Relaxed structures: NaLiSe2

The Li and Na atoms of NaLiSe2 were arranged in different patterns on the sites that they share. All patterns used one cell of 16 atoms with 8 of these sites, and the atoms and the lattice relaxed.

NaLiSe2 (P3m1), P3m1 order with 50% unlike pairs, relaxed in PBEsol:
{"group": "P3m1", "cell": {"a": 4.418, "c": 10.382}, "sites": [["Li", "1a", 0, 0, 0.5022], ["Li", "1c", "2/3", "1/3", 0.7465], ["Na", "1a", 0, 0, 0.9986], ["Na", "1b", "1/3", "2/3", 0.2581], ["Se", "1b", "1/3", "2/3", 0.6198], ["Se", "1b", "1/3", "2/3", 0.8543], ["Se", "1c", "2/3", "1/3", 0.141], ["Se", "1c", "2/3", "1/3", 0.3795]]}

NaLiSe2 (P63/mmc), relaxed in PBEsol:
{"group": "P6_3/mmc", "cell": {"a": 4.372, "c": 10.755}, "sites": [["Li", "2c", "1/3", "2/3", 0.25], ["Na", "2a", 0, 0, 0], ["Se", "4f", "1/3", "2/3", 0.6378]]}

NaLiSe2 (P3m1), P3m1 order with 25% unlike pairs, unstable to distortion according to a learned potential, relaxed in PBEsol:
{"group": "P3m1", "cell": {"a": 4.421, "c": 20.748}, "sites": [["Li", "1a", 0, 0, 0.0069], ["Li", "1a", 0, 0, 0.2472], ["Li", "1b", "1/3", "2/3", 0.1268], ["Li", "1c", "2/3", "1/3", 0.369], ["Na", "1a", 0, 0, 0.4952], ["Na", "1a", 0, 0, 0.7558], ["Na", "1b", "1/3", "2/3", 0.6255], ["Na", "1c", "2/3", "1/3", 0.8856], ["Se", "1b", "1/3", "2/3", 0.306], ["Se", "1b", "1/3", "2/3", 0.4233], ["Se", "1b", "1/3", "2/3", 0.8272], ["Se", "1b", "1/3", "2/3", 0.9465], ["Se", "1c", "2/3", "1/3", 0.0676], ["Se", "1c", "2/3", "1/3", 0.1855], ["Se", "1c", "2/3", "1/3", 0.5661], ["Se", "1c", "2/3", "1/3", 0.6846]]}
